Tetragonal Ta7Mo from first principles

The starting structure is a calculated one from the Alexandria database (agm003264799).

Method
The geometry is from r2SCAN (VASP, 450 eV cutoff) under symmetry constraints. Values from PBEsol (VASP) and the machine-learned potential SevenNet-0 follow a separate relaxation.

Computing times, on virtual CPUs of a shared AMD EPYC server
Method | k-points | One run
r2SCAN (VASP) | 8×8×6 | not given
PBEsol (VASP) | 8×8×6 | not given
SevenNet-0 | n/a | under 1 s on 1 CPU
PBEsol+DMFT (w2dynamics) | 8×8×6 | 10 min on 8 CPUs
One run is the wall time to compute the 8-atom cell from scratch, at fixed geometry with those k-points, plus any analysis of its bands, orbitals and charges, which differs between methods. DMFT's k-points and times are for primitive cells, which can have fewer atoms, and one run covers its bands and all the iterations of its loop.

The density of states is a broadened average over interpolated bands, and can be 20% or more from the value at the Fermi level itself.

Properties
Method | Formation energy (eV/atom) | Volume per atom (Å³) | Bulk modulus (GPa) | Density of states at E_F (states/eV per atom)
r2SCAN | −0.030 | 17.73 | n/a | 1.18
PBEsol | −0.032 | 17.32 | n/a | 1.20
SevenNet-0 | −0.083 | 17.90 | 205 | n/a

It has no band gap in r2SCAN, and the states at the Fermi level are mainly Ta d. Dynamical mean-field theory (PBEsol+DMFT in w2dynamics; U = 3.2 eV and J = 0.53 eV on Mo d) describes the paramagnet at 600 K. Such results depend on U and J. The paramagnet is a Fermi liquid. It has a mass enhancement of 1.0 and no large unscreened d moment.

Stability
At 0 K, SevenNet-0 finds no imaginary vibration in a supercell of 64 atoms.

Structure
Tetragonal, P4/mmm (No. 123), with a = 4.642 Å, c = 6.584 Å
Mo 1d (1/2, 1/2, 1/2)
Ta 1a (0, 0, 0), 1b (0, 0, 1/2), 1c (1/2, 1/2, 0), 4i (0, 1/2, 0.256)